Relaxed structures: Sr2CuO3

Biaxial strain was applied to Sr2CuO3 in the (001) plane. Positive strain is tensile. The atoms and the rest of the lattice relaxed, so that the only stress is the imposed one.

Sr2CuO3 (Immm), -0.8% biaxial strain in the (001) plane, relaxed in PBE (VASP):
{"group": "Immm", "cell": {"a": 3.524, "b": 3.946, "c": 12.767}, "sites": [["Cu", "2d", 0, 0.5, 0], ["O", "2a", 0, 0, 0], ["O", "4j", 0, 0.5, 0.1547], ["Sr", "4j", 0, 0.5, 0.3532]]}

Sr2CuO3 (Immm), -1.6% biaxial strain in the (001) plane, relaxed in PBE (VASP):
{"group": "Immm", "cell": {"a": 3.495, "b": 3.914, "c": 12.837}, "sites": [["Cu", "2d", 0, 0.5, 0], ["O", "2a", 0, 0, 0], ["O", "4j", 0, 0.5, 0.1547], ["Sr", "4j", 0, 0.5, 0.3531]]}

Sr2CuO3 (Immm), -2.4% biaxial strain in the (001) plane, relaxed in PBE (VASP):
{"group": "Immm", "cell": {"a": 3.467, "b": 3.882, "c": 12.911}, "sites": [["Cu", "2d", 0, 0.5, 0], ["O", "2a", 0, 0, 0], ["O", "4j", 0, 0.5, 0.1547], ["Sr", "4j", 0, 0.5, 0.353]]}

Sr2CuO3 (Immm), -2.4% biaxial strain in the (001) plane, other dimensions held, relaxed in PBE (VASP):
{"group": "Immm", "cell": {"a": 3.467, "b": 3.882, "c": 12.699}, "sites": [["Cu", "2d", 0, 0.5, 0], ["O", "2a", 0, 0, 0], ["O", "4j", 0, 0.5, 0.1554], ["Sr", "4j", 0, 0.5, 0.3527]]}
